Relaxed structures: HfMoSi

In HfMoSi, a fraction x of the Hf atoms was replaced by Zr. Every composition used one cell of 12 atoms with 4 of these sites, and the atoms and the lattice relaxed.

Hf3ZrMo4Si4 (Pm), relaxed in PBEsol:
{"group": "Pm", "cell": {"a": 6.91, "b": 3.466, "c": 8.144, "beta": 90.01}, "sites": [["Hf", "1a", 0.4557, 0, 0.6679], ["Hf", "1a", 0.9561, 0, 0.8331], ["Hf", "1b", 0.0443, 0.5, 0.1667], ["Mo", "1a", 0.367, 0, 0.0617], ["Mo", "1a", 0.8685, 0, 0.4383], ["Mo", "1b", 0.1325, 0.5, 0.5628], ["Mo", "1b", 0.6327, 0.5, 0.9372], ["Si", "1a", 0.2429, 0, 0.3625], ["Si", "1a", 0.7449, 0, 0.1369], ["Si", "1b", 0.2558, 0.5, 0.8624], ["Si", "1b", 0.756, 0.5, 0.6378], ["Zr", "1b", 0.5437, 0.5, 0.3327]]}

HfZrMo2Si2 (Pmn21), relaxed in PBEsol:
{"group": "Pmn2_1", "cell": {"a": 3.475, "b": 6.92, "c": 8.153}, "sites": [["Hf", "2a", 0, 0.2944, 0.6675], ["Mo", "2a", 0, 0.3824, 0.0619], ["Mo", "2a", 0, 0.8811, 0.4381], ["Si", "2a", 0, 0.0051, 0.1374], ["Si", "2a", 0, 0.5069, 0.3623], ["Zr", "2a", 0, 0.7934, 0.8328]]}

HfZr3Mo4Si4 (Pm), relaxed in PBEsol:
{"group": "Pm", "cell": {"a": 6.93, "b": 3.484, "c": 8.162, "beta": 90.02}, "sites": [["Hf", "1a", 0.9559, 0, 0.8327], ["Mo", "1a", 0.3689, 0, 0.0609], ["Mo", "1a", 0.8693, 0, 0.4391], ["Mo", "1b", 0.1305, 0.5, 0.5621], ["Mo", "1b", 0.632, 0.5, 0.9379], ["Si", "1a", 0.2437, 0, 0.3625], ["Si", "1a", 0.7439, 0, 0.1372], ["Si", "1b", 0.2549, 0.5, 0.8624], ["Si", "1b", 0.7569, 0.5, 0.6381], ["Zr", "1a", 0.4565, 0, 0.6679], ["Zr", "1b", 0.0435, 0.5, 0.1668], ["Zr", "1b", 0.5439, 0.5, 0.3323]]}
